Relaxed structures: CrB

Shear strain was applied to CrB between [100] and [010]. The strain is the decrease of the right angle between them, in hundredths of a radian. Only the atoms relaxed in the strained cells.

CrB (Cmcm), relaxed in rev-vdW-DF2 (VASP):
{"group": "Cmcm", "cell": {"a": 2.915, "b": 7.818, "c": 2.906}, "sites": [["B", "4c", 0, 0.4353, 0.75], ["Cr", "4c", 0, 0.1463, 0.75]]}

CrB (Cmcm), relaxed in SCAN+rVV10 (VASP):
{"group": "Cmcm", "cell": {"a": 2.896, "b": 7.783, "c": 2.893}, "sites": [["B", "4c", 0, 0.4356, 0.75], ["Cr", "4c", 0, 0.1464, 0.75]]}

CrB (Cmcm), +1.2% shear strain between [100] and [010], relaxed in r2SCAN (our DFT code):
{"group": "P2_1/m", "cell": {"a": 2.904, "b": 2.902, "c": 4.143, "beta": 109.83}, "sites": [["B", "2e", 0.4356, 0.75, 0.8699], ["Cr", "2e", 0.1438, 0.75, 0.2905]]}

CrB (Cmcm), +1.2% shear strain between [100] and [010], relaxed in PBEsol (our DFT code):
{"group": "P2_1/m", "cell": {"a": 2.893, "b": 2.894, "c": 4.131, "beta": 109.81}, "sites": [["B", "2e", 0.4354, 0.25, 0.8695], ["Cr", "2e", 0.1439, 0.25, 0.2908]]}

CrB (Cmcm), +1.2% shear strain between [100] and [010], relaxed in rev-vdW-DF2 (VASP):
{"group": "P2_1/m", "cell": {"a": 2.915, "b": 2.906, "c": 4.156, "beta": 109.84}, "sites": [["B", "2e", 0.436, 0.75, 0.8707], ["Cr", "2e", 0.1447, 0.75, 0.2925]]}

CrB (Cmcm), +1.2% shear strain between [100] and [010], relaxed in SCAN+rVV10 (VASP):
{"group": "P2_1/m", "cell": {"a": 2.896, "b": 2.893, "c": 4.136, "beta": 109.8}, "sites": [["B", "2e", 0.4362, 0.75, 0.8712], ["Cr", "2e", 0.145, 0.75, 0.2928]]}

CrB (Cmcm), +1.2% shear strain between [100] and [010], relaxed in HSE06 (our DFT code):
{"group": "P2_1/m", "cell": {"a": 2.875, "b": 2.888, "c": 4.12, "beta": 109.73}, "sites": [["B", "2e", 0.4352, 0.25, 0.8691], ["Cr", "2e", 0.1436, 0.25, 0.2904]]}

CrB (Cmcm), +2.4% shear strain between [100] and [010], relaxed in r2SCAN (our DFT code):
{"group": "P2_1/m", "cell": {"a": 2.904, "b": 2.902, "c": 4.126, "beta": 109.22}, "sites": [["B", "2e", 0.4362, 0.75, 0.8699], ["Cr", "2e", 0.1423, 0.75, 0.2905]]}

CrB (Cmcm), +2.4% shear strain between [100] and [010], relaxed in PBEsol (our DFT code):
{"group": "P2_1/m", "cell": {"a": 2.893, "b": 2.894, "c": 4.114, "beta": 109.2}, "sites": [["B", "2e", 0.4359, 0.25, 0.8695], ["Cr", "2e", 0.1425, 0.25, 0.2908]]}

CrB (Cmcm), +2.4% shear strain between [100] and [010], relaxed in rev-vdW-DF2 (VASP):
{"group": "P2_1/m", "cell": {"a": 2.915, "b": 2.906, "c": 4.139, "beta": 109.23}, "sites": [["B", "2e", 0.4366, 0.75, 0.8707], ["Cr", "2e", 0.1431, 0.75, 0.2925]]}

CrB (Cmcm), +2.4% shear strain between [100] and [010], relaxed in SCAN+rVV10 (VASP):
{"group": "P2_1/m", "cell": {"a": 2.896, "b": 2.893, "c": 4.12, "beta": 109.2}, "sites": [["B", "2e", 0.4367, 0.75, 0.8711], ["Cr", "2e", 0.1435, 0.75, 0.2928]]}

CrB (Cmcm), +2.4% shear strain between [100] and [010], relaxed in HSE06 (our DFT code):
{"group": "P2_1/m", "cell": {"a": 2.875, "b": 2.888, "c": 4.104, "beta": 109.12}, "sites": [["B", "2e", 0.4359, 0.25, 0.869], ["Cr", "2e", 0.1421, 0.25, 0.2904]]}

CrB (Cmcm), +3.6% shear strain between [100] and [010], relaxed in r2SCAN (our DFT code):
{"group": "P2_1/m", "cell": {"a": 2.904, "b": 2.902, "c": 4.11, "beta": 108.61}, "sites": [["B", "2e", 0.4369, 0.75, 0.8698], ["Cr", "2e", 0.1408, 0.75, 0.2905]]}

CrB (Cmcm), +3.6% shear strain between [100] and [010], relaxed in PBEsol (our DFT code):
{"group": "P2_1/m", "cell": {"a": 2.894, "b": 2.894, "c": 4.098, "beta": 108.6}, "sites": [["B", "2e", 0.4365, 0.25, 0.8694], ["Cr", "2e", 0.141, 0.25, 0.2908]]}

CrB (Cmcm), +3.6% shear strain between [100] and [010], relaxed in rev-vdW-DF2 (VASP):
{"group": "P2_1/m", "cell": {"a": 2.915, "b": 2.906, "c": 4.123, "beta": 108.63}, "sites": [["B", "2e", 0.4372, 0.75, 0.8706], ["Cr", "2e", 0.1416, 0.75, 0.2925]]}

CrB (Cmcm), +3.6% shear strain between [100] and [010], relaxed in SCAN+rVV10 (VASP):
{"group": "P2_1/m", "cell": {"a": 2.896, "b": 2.893, "c": 4.104, "beta": 108.59}, "sites": [["B", "2e", 0.4373, 0.75, 0.871], ["Cr", "2e", 0.142, 0.75, 0.2928]]}

CrB (Cmcm), +3.6% shear strain between [100] and [010], relaxed in HSE06 (our DFT code):
{"group": "P2_1/m", "cell": {"a": 2.875, "b": 2.888, "c": 4.088, "beta": 108.51}, "sites": [["B", "2e", 0.4364, 0.25, 0.869], ["Cr", "2e", 0.1406, 0.25, 0.2903]]}
